SrP6 (Fddd)

SrP6 was built from SrN6 (Fddd) by replacing N by P.

We optimised the atoms and lattice with plane-wave r2SCAN in VASP, keeping the symmetry. For comparison we relaxed it with PBEsol (VASP) and the machine-learned potential PET-OMat-S.

Computing times, on virtual CPUs of a shared AMD EPYC server
Method | k-points | One run
r2SCAN (VASP) | 4×4×4 | not given
PBEsol (VASP) | 4×4×4 | not given
rSCAN (Quantum ESPRESSO) | 4×4×4 | 15 min on 8 CPUs
SCAN+rVV10 (VASP) | 4×4×4 | not given
PET-OMat-S | n/a | under 1 s on 1 CPU
One run is the wall time to compute the 14-atom cell from scratch, at fixed geometry with those k-points, plus any analysis of its bands, orbitals and charges, which differs between methods.

An atom moved by 1.1 Å as the cell relaxed, so its bonds may not be those that it was built with. The cell's proportions changed by 98% as it relaxed. A machine-learned potential finds that this structure, once disturbed, distorts and gains at least 95 meV per atom. The formation energy's elemental references include orthorhombic P.

Method | Formation energy (eV/atom) | Volume per atom (Å³) | Highest TO phonon at Γ (cm⁻¹)
r2SCAN | −0.170 | 21.11 | n/a
PBEsol | −0.203 | 20.05 | 435
PET-OMat-S | −0.157 | 21.41 | 403

It has no band gap in r2SCAN.

At 0 K, r2SCAN finds a vibration that is very soft or unstable.

The crystal is orthorhombic (Fddd). Its primitive cell in extended XYZ format, in Å:
14
Lattice="0 5.9032 9.8772 2.5339 0 9.8772 2.5339 5.9032 0" pbc="T T T"
P 1.267 2.952 1.944
P 2.534 5.903 2.994
P 1.267 2.952 7.933
P 2.534 5.903 16.76
P 3.412 10.099 11.785
P 2.922 4.659 12.908
P 4.189 7.61 11.785
P 2.146 7.148 12.908
P 3.412 7.61 17.847
P 2.922 7.148 6.846
P 4.189 10.099 17.847
P 2.146 4.659 6.846
Sr 3.801 8.855 14.816
Sr 2.534 5.903 9.877

Sr has 8 P at 3.05 to 3.30 Å.